Relaxed structures: FeNiO2

Biaxial strain was applied to FeNiO2 in the (0001) plane. Positive strain is tensile. Indices refer to the conventional cell of the ordered crystal (P3m1). On the cubic axes of the simpler crystal in which Fe and Ni aren't told apart, (0001) is of the type {111}. The atoms and the rest of the lattice relaxed, so that the only stress is the imposed one.

FeNiO2 (P3m1), -1.2% biaxial strain in the (0001) plane, spin-polarized, relaxed in PBE (VASP):
{"group": "P3m1", "cell": {"a": 2.973, "c": 14.889}, "sites": [["Fe", "1a", 0, 0, 0.0007], ["Fe", "1c", "2/3", "1/3", 0.3346], ["Fe", "1c", "2/3", "1/3", 0.831], ["Ni", "1a", 0, 0, 0.5039], ["Ni", "1b", "1/3", "2/3", 0.1678], ["Ni", "1b", "1/3", "2/3", 0.663], ["O", "1a", 0, 0, 0.251], ["O", "1a", 0, 0, 0.7472], ["O", "1b", "1/3", "2/3", 0.4174], ["O", "1b", "1/3", "2/3", 0.9157], ["O", "1c", "2/3", "1/3", 0.0843], ["O", "1c", "2/3", "1/3", 0.5833]]}

FeNiO2 (P3m1), -2.4% biaxial strain in the (0001) plane, spin-polarized, relaxed in PBE (VASP):
{"group": "P3m1", "cell": {"a": 2.937, "c": 15.257}, "sites": [["Fe", "1a", 0, 0, 0.0019], ["Fe", "1c", "2/3", "1/3", 0.3337], ["Fe", "1c", "2/3", "1/3", 0.8318], ["Ni", "1a", 0, 0, 0.5017], ["Ni", "1b", "1/3", "2/3", 0.168], ["Ni", "1b", "1/3", "2/3", 0.6629], ["O", "1a", 0, 0, 0.2501], ["O", "1a", 0, 0, 0.7487], ["O", "1b", "1/3", "2/3", 0.4153], ["O", "1b", "1/3", "2/3", 0.9183], ["O", "1c", "2/3", "1/3", 0.0857], ["O", "1c", "2/3", "1/3", 0.5818]]}

FeNiO2 (P3m1), -3.6% biaxial strain in the (0001) plane, spin-polarized, relaxed in PBE (VASP):
{"group": "P3m1", "cell": {"a": 2.901, "c": 15.483}, "sites": [["Fe", "1a", 0, 0, 0.002], ["Fe", "1c", "2/3", "1/3", 0.334], ["Fe", "1c", "2/3", "1/3", 0.8314], ["Ni", "1a", 0, 0, 0.5018], ["Ni", "1b", "1/3", "2/3", 0.1682], ["Ni", "1b", "1/3", "2/3", 0.6628], ["O", "1a", 0, 0, 0.2501], ["O", "1a", 0, 0, 0.7481], ["O", "1b", "1/3", "2/3", 0.4155], ["O", "1b", "1/3", "2/3", 0.9184], ["O", "1c", "2/3", "1/3", 0.0862], ["O", "1c", "2/3", "1/3", 0.5815]]}

FeNiO2 (P3m1), -3.6% biaxial strain in the (0001) plane, other dimensions held, spin-polarized, relaxed in PBE (VASP):
{"group": "P3m1", "cell": {"a": 2.901, "c": 14.747}, "sites": [["Fe", "1a", 0, 0, 0.001], ["Fe", "1c", "2/3", "1/3", 0.3348], ["Fe", "1c", "2/3", "1/3", 0.8307], ["Ni", "1a", 0, 0, 0.5034], ["Ni", "1b", "1/3", "2/3", 0.1681], ["Ni", "1b", "1/3", "2/3", 0.6627], ["O", "1a", 0, 0, 0.2507], ["O", "1a", 0, 0, 0.7457], ["O", "1b", "1/3", "2/3", 0.4185], ["O", "1b", "1/3", "2/3", 0.9157], ["O", "1c", "2/3", "1/3", 0.0856], ["O", "1c", "2/3", "1/3", 0.583]]}
